Computed properties of LuWN3 (Pm)

This crystal was built from YWN3 (Pm) by replacing Y by Lu.

How was it computed?
Our DFT code relaxed the cell in PBEsol, with our DFT code's soft PAW datasets, plane waves to 420 eV, Gaussian smearing of 0.1 eV. That geometry also served for the hybrid HSE06 (our DFT code).

Computing times, on virtual CPUs of a shared AMD EPYC server
Method | k-points | One run
PBEsol (our DFT code) | 10×11×8 | 72 s on 1 CPU
LAK (VASP) | 10×11×8 | not given
DD-PBE0 (our DFT code) | 6×6×4 | 58 s on 1 CPU
HSE06 (our DFT code) | 10×10×8 | 93 s on 6 CPUs
One run is the wall time to compute the 5-atom cell from scratch, at fixed geometry with those k-points, plus any analysis of its bands, orbitals and charges, which differs between methods. One run of DD-PBE0 (our DFT code) leaves out the run for its permittivity.

Spin-orbit coupling is left out of the properties listed below, though the crystal holds W. For the thermal conductivity, force constants were fitted to randomly displaced supercells, with k-meshes of their own, for the phonons' Boltzmann equation with three-phonon, four-phonon and isotope scattering. The crystal is perfect, ordered and at its 0 K volume, and conduction and scattering by electrons are left out. With PBEsol, half of about 90 measured crystals came within a fifth and nine in ten within a factor of 1.7, not counting the softest and most anharmonic, for which no value is given. A learned potential lacks long-range dipole forces, and is typically 10 to 25% from DFT.

Where are the atoms?
The crystal is monoclinic (Pm). Its primitive cell in JSON:
{"lattice_angstrom": [[4.0017, 0.0, 0.0057], [0.0, 3.5352, 0.0], [-1.9789, 0.0, 5.0888]], "species": ["N", "N", "N", "Lu", "W"], "fractional": [[0.5944, 0.0, 0.1925], [0.8734, 0.5, 0.7205], [0.1501, 0.5, 0.2994], [0.005, 0.0, 0.0025], [0.7153, 0.5, 0.3682]]}

What does the calculation predict?
Band gap (eV): PBEsol gives 0.69, HSE06 gives 1.61
Formation energy (eV/atom): PBEsol gives −1.037
Volume per atom (Å³): PBEsol gives 14.41
Mean lattice thermal conductivity at 300 K (W/(m K)): PBEsol gives 16.5

In PBEsol the gap is direct; the valence edge is mainly N p; the conduction edge is mainly W d. With a new fit of force constants to other supercells, with denser k-meshes, and a denser mesh of phonons, PBEsol gives a mean lattice thermal conductivity at 300 K of 19.0 W/(m K).

What is known of its stability?
At 0 K, PBEsol finds no imaginary vibration at the zone centre.